Sr3MgPd3 (Cmcm)

The starting structure is a calculated one from the Alexandria database (agm005945972).

Our DFT code relaxed the cell in r2SCAN, with our DFT code's soft PAW datasets, plane waves to 500 eV, Gaussian smearing of 0.1 eV. A copy was also relaxed with the hybrid HSE06 (our DFT code), PBEsol (our DFT code) and the machine-learned potential PET-MAD-S 1.6.

Computing times, on virtual CPUs of a shared Intel Xeon server
Method | k-points | One run
r2SCAN (our DFT code) | 8×8×2 | 3.5 min on 2 CPUs
PBEsol (our DFT code) | 8×8×2 | 3.6 min on 1 CPU
r2SCAN+SOC (our DFT code) | 8×8×2 | 2.8 min on 8 CPUs
HSE06 (our DFT code) | 8×8×2 | 2.5 min on 12 CPUs
PET-MAD-S 1.6 | n/a | under 1 s on 1 CPU
One run is the wall time to compute the 14-atom cell from scratch, at fixed geometry with those k-points, plus any analysis of its bands, orbitals and charges, which differs between methods.

HSE06 tends to make a metal's bands too wide and its moments too large, so a GGA is often nearer to measurement. The density of states is a broadened average over interpolated bands, and can be 20% or more from the value at the Fermi level itself.

The crystal is orthorhombic, Cmcm (No. 63), with a = 4.449 Å, b = 11.297 Å, c = 14.605 Å. Its sites are Mg 4a (0, 0, 0); Sr 4c (0, 0.0101, 3/4), 8f (0, 0.7123, 0.1068); Pd 4c (0, 0.2955, 1/4), 8f (0, 0.4247, 0.0857).

Property | r2SCAN | HSE06 | PBEsol | PET-MAD-S 1.6
Formation energy (eV/atom) | −0.594 | −0.678 | −0.556 | −0.616
Volume per atom (Å³) | 26.22 | 26.65 | 25.30 | 26.14
Bulk modulus (GPa) | 46 | n/a | 48 | 47
Density of states within 0.4 eV of E_F (states/eV per atom) | 0.42 | 0.36 | 0.44 | n/a
Shear modulus (GPa) | 22 | n/a | 23 | 21
Debye temperature from elasticity (K) | 222 | n/a | 226 | 217

It has no band gap in r2SCAN. It has none in HSE06 either. Local-orbital optB88-vdW in the program CP2K has no result, as it failed a test of convergence.

At 0 K, PBEsol finds no imaginary vibration at the zone centre.